Relaxed structures: Ba5Ta4O15

In Ba5Ta4O15, one Ta atom in 4 (3-fold site) was replaced by Re, Ir or Bi. All runs used one cell of 24 atoms, in which the atoms and the lattice relaxed.

Re substituting for Ta (3-fold site) in Ba5Ta4O15 (P-3m1), 1 in 4, spin-polarized, relaxed in r2SCAN:
24
Lattice="5.7919 0 0 -2.896 5.016 0 0 0 11.7647" pbc="T T T"
Ba 0 0 0.025
O -1.446 2.509 0.025
O 1.446 2.509 0.025
O 0 5.013 0.025
Ta 2.896 1.672 1.239
O 1.479 0.854 2.303
O 4.313 0.854 2.303
O 2.896 3.308 2.303
Ba 0 3.344 2.488
Re 0 0 3.601
O 0 1.609 4.515
O -1.502 4.211 4.515
O 1.502 4.211 4.515
Ba 2.896 1.672 5.019
Ba 0 3.344 6.662
O 1.421 0.82 7.209
O 4.371 0.82 7.209
O 2.896 3.375 7.209
Ta 0 0 8.06
Ba 2.896 1.672 9.27
O 0 1.693 9.526
O -1.43 4.17 9.526
O 1.43 4.17 9.526
Ta 0 3.344 10.55

Re substituting for Ta (3-fold site) in Ba5Ta4O15 (P-3m1), 1 in 4, spin-polarized, relaxed in PBEsol:
24
Lattice="5.7479 0 0 -2.874 4.9778 0 0 0 11.6755" pbc="T T T"
Ba 0 0 0.014
O -1.433 2.491 0.03
O 1.433 2.491 0.03
O 0 4.973 0.03
Ta 2.874 1.659 1.227
O 1.448 0.836 2.302
O 4.299 0.836 2.302
O 2.874 3.305 2.302
Ba 0 3.319 2.483
Re 0 0 3.558
O 0 1.597 4.5
O -1.491 4.179 4.5
O 1.491 4.179 4.5
Ba 2.874 1.659 4.986
Ba 0 3.319 6.606
O 1.424 0.822 7.136
O 4.324 0.822 7.136
O 2.874 3.333 7.136
Ta 0 0 7.991
Ba 2.874 1.659 9.181
O 0 1.667 9.445
O -1.43 4.144 9.445
O 1.43 4.144 9.445
Ta 0 3.319 10.474

Ir substituting for Ta (3-fold site) in Ba5Ta4O15 (P-3m1), 1 in 4, spin-polarized, relaxed in r2SCAN:
24
Lattice="5.7746 0 0 -2.8873 5.0009 0 0 0 11.8132" pbc="T T T"
Ba 0 0 0.016
O 2.887 0.003 0.027
O 1.446 2.499 0.027
O 4.329 2.499 0.027
Ta 2.887 1.667 1.235
O 1.471 0.849 2.298
O 4.304 0.849 2.298
O 2.887 3.302 2.298
Ba 0 3.334 2.531
Ir 0 0 3.558
O 0 1.598 4.556
O -1.503 4.202 4.556
O 1.503 4.202 4.556
Ba 2.887 1.667 5.023
Ba 0 3.334 6.662
O 1.421 0.82 7.249
O 4.354 0.82 7.249
O 2.887 3.36 7.249
Ta 0 0 8.093
Ba 2.887 1.667 9.304
O 0 1.686 9.576
O -1.427 4.158 9.576
O 1.427 4.158 9.576
Ta 0 3.334 10.592

Ir substituting for Ta (3-fold site) in Ba5Ta4O15 (P-3m1), 1 in 4, spin-polarized, relaxed in PBEsol:
24
Lattice="5.7365 0 0 -2.8682 4.9679 0 0 0 11.7218" pbc="T T T"
Ba 0 0 0.014
O 2.868 0.001 0.032
O 1.435 2.484 0.032
O 4.302 2.484 0.032
Ta 2.868 1.656 1.23
O 1.452 0.838 2.296
O 4.284 0.838 2.296
O 2.868 3.291 2.296
Ba 0 3.312 2.523
Ir 0 0 3.523
O 0 1.596 4.533
O -1.486 4.17 4.533
O 1.486 4.17 4.533
Ba 2.868 1.656 4.992
Ba 0 3.312 6.588
O 1.425 0.823 7.177
O 4.312 0.823 7.177
O 2.868 3.323 7.177
Ta 0 0 8.023
Ba 2.868 1.656 9.214
O 0 1.662 9.496
O -1.429 4.137 9.496
O 1.429 4.137 9.496
Ta 0 3.312 10.51

Bi substituting for Ta (3-fold site) in Ba5Ta4O15 (P-3m1), 1 in 4, relaxed in r2SCAN:
24
Lattice="5.8424 0 0 -2.9212 5.0597 0 0 0 11.9211" pbc="T T T"
Ta 2.921 1.687 1.181
O 1.496 0.863 2.231
O 4.347 0.863 2.231
O 2.921 3.333 2.231
Ba 0 3.373 2.524
Bi 0 0 3.728
O 0 1.777 4.634
O -1.382 4.171 4.634
O 1.382 4.171 4.634
Ba 2.921 1.687 5.175
Ba 0 3.373 6.78
O 1.424 0.822 7.351
O 4.418 0.822 7.351
O 2.921 3.415 7.351
Ta 0 0 8.194
Ba 2.921 1.687 9.392
O 0 1.716 9.661
O -1.436 4.202 9.661
O 1.436 4.202 9.661
Ta 0 3.373 10.67
Ba 0 0 11.907
O 2.921 0.008 11.905
O 1.467 2.526 11.905
O 4.375 2.526 11.905

Bi substituting for Ta (3-fold site) in Ba5Ta4O15 (P-3m1), 1 in 4, relaxed in PBEsol:
24
Lattice="5.808 0 0 -2.904 5.0299 0 0 0 11.8412" pbc="T T T"
Ta 2.904 1.677 1.174
O 1.479 0.854 2.218
O 4.329 0.854 2.218
O 2.904 3.322 2.218
Ba 0 3.353 2.516
Bi 0 0 3.72
O 0 1.788 4.619
O -1.355 4.136 4.619
O 1.356 4.136 4.619
Ba 2.904 1.677 5.158
Ba 0 3.353 6.74
O 1.428 0.825 7.289
O 4.38 0.825 7.289
O 2.904 3.381 7.289
Ta 0 0 8.136
Ba 2.904 1.677 9.315
O 0 1.694 9.587
O -1.437 4.183 9.587
O 1.437 4.183 9.587
Ta 0 3.353 10.598
Ba 0 0 11.824
O 2.904 0.006 11.82
O 1.457 2.512 11.82
O 4.351 2.512 11.82
